Relaxed structures: SrCuSi2

In SrCuSi2, a fraction x of the Si atoms was replaced by Ge. Every composition used one cell of 16 atoms with 8 of these sites, and the atoms and the lattice relaxed.

SrCuSi2 (P21/m), relaxed in PBEsol:
{"group": "P2_1/m", "cell": {"a": 4.282, "b": 4.008, "c": 8.937, "beta": 103.82}, "sites": [["Cu", "2e", 0.3256, 0.25, 0.6482], ["Si", "2e", 0.2465, 0.75, 0.4973], ["Si", "2e", 0.4624, 0.25, 0.9242], ["Sr", "2e", 0.1064, 0.25, 0.2128]]}

Sr4Cu4Si7Ge (Cm), relaxed in r2SCAN:
{"group": "Cm", "cell": {"a": 8.773, "b": 7.982, "c": 9.179, "beta": 105.07}, "sites": [["Cu", "2a", 0.2654, 0, 0.6358], ["Cu", "2a", 0.2699, 0.5, 0.649], ["Cu", "4b", 0.4807, 0.2506, 0.3542], ["Ge", "2a", 0.3564, 0, 0.9229], ["Si", "2a", 0.3558, 0.5, 0.926], ["Si", "2a", 0.4748, 0.5, 0.508], ["Si", "2a", 0.481, 0, 0.5068], ["Si", "4b", 0.2723, 0.2525, 0.4923], ["Si", "4b", 0.3949, 0.2541, 0.0782], ["Sr", "2a", 0.179, 0.5, 0.2103], ["Sr", "2a", 0.1828, 0, 0.2118], ["Sr", "4b", 0.0695, 0.25, 0.79]]}

Sr4Cu4Si3Ge5 (Cm), relaxed in r2SCAN:
{"group": "Cm", "cell": {"a": 8.898, "b": 8.149, "c": 9.188, "beta": 104.73}, "sites": [["Cu", "2a", 0.2706, 0, 0.6517], ["Cu", "2a", 0.2865, 0.5, 0.6545], ["Cu", "4b", 0.4732, 0.2559, 0.3534], ["Ge", "2a", 0.4919, 0, 0.5053], ["Ge", "4b", 0.261, 0.2514, 0.4949], ["Ge", "4b", 0.3936, 0.2504, 0.0748], ["Si", "2a", 0.3544, 0, 0.92], ["Si", "2a", 0.3558, 0.5, 0.921], ["Si", "2a", 0.4863, 0.5, 0.5055], ["Sr", "2a", 0.1783, 0.5, 0.2095], ["Sr", "2a", 0.1805, 0, 0.2112], ["Sr", "4b", 0.07, 0.2515, 0.7875]]}

Sr2Cu2SiGe3 (Pm), relaxed in PBEsol:
{"group": "Pm", "cell": {"a": 4.406, "b": 4.072, "c": 9.09, "beta": 103.98}, "sites": [["Cu", "1a", 0.6721, 0, 0.3448], ["Cu", "1b", 0.3255, 0.5, 0.6504], ["Ge", "1a", 0.2467, 0, 0.4943], ["Ge", "1b", 0.4617, 0.5, 0.9248], ["Ge", "1b", 0.7528, 0.5, 0.5046], ["Si", "1a", 0.5405, 0, 0.0796], ["Sr", "1a", 0.8951, 0, 0.7899], ["Sr", "1b", 0.1056, 0.5, 0.2116]]}

Sr2Cu2SiGe3 (Pm), relaxed in r2SCAN:
{"group": "Pm", "cell": {"a": 4.465, "b": 4.09, "c": 9.175, "beta": 104.07}, "sites": [["Cu", "1a", 0.6722, 0, 0.3445], ["Cu", "1b", 0.3251, 0.5, 0.65], ["Ge", "1a", 0.2474, 0, 0.4951], ["Ge", "1b", 0.4624, 0.5, 0.9254], ["Ge", "1b", 0.7521, 0.5, 0.504], ["Si", "1a", 0.5399, 0, 0.0792], ["Sr", "1a", 0.8949, 0, 0.7897], ["Sr", "1b", 0.106, 0.5, 0.2121]]}

SrCuGe2 (P21/m), relaxed in PBEsol:
{"group": "P2_1/m", "cell": {"a": 4.412, "b": 4.12, "c": 9.126, "beta": 103.94}, "sites": [["Cu", "2e", 0.3245, 0.75, 0.6477], ["Ge", "2e", 0.2467, 0.25, 0.495], ["Ge", "2e", 0.4589, 0.75, 0.92], ["Sr", "2e", 0.1061, 0.75, 0.2124]]}

SrCuGe2 (P21/m), relaxed in r2SCAN:
{"group": "P2_1/m", "cell": {"a": 4.467, "b": 4.138, "c": 9.212, "beta": 104.03}, "sites": [["Cu", "2e", 0.3235, 0.75, 0.6474], ["Ge", "2e", 0.2479, 0.25, 0.4954], ["Ge", "2e", 0.4597, 0.75, 0.9205], ["Sr", "2e", 0.1062, 0.75, 0.2121]]}
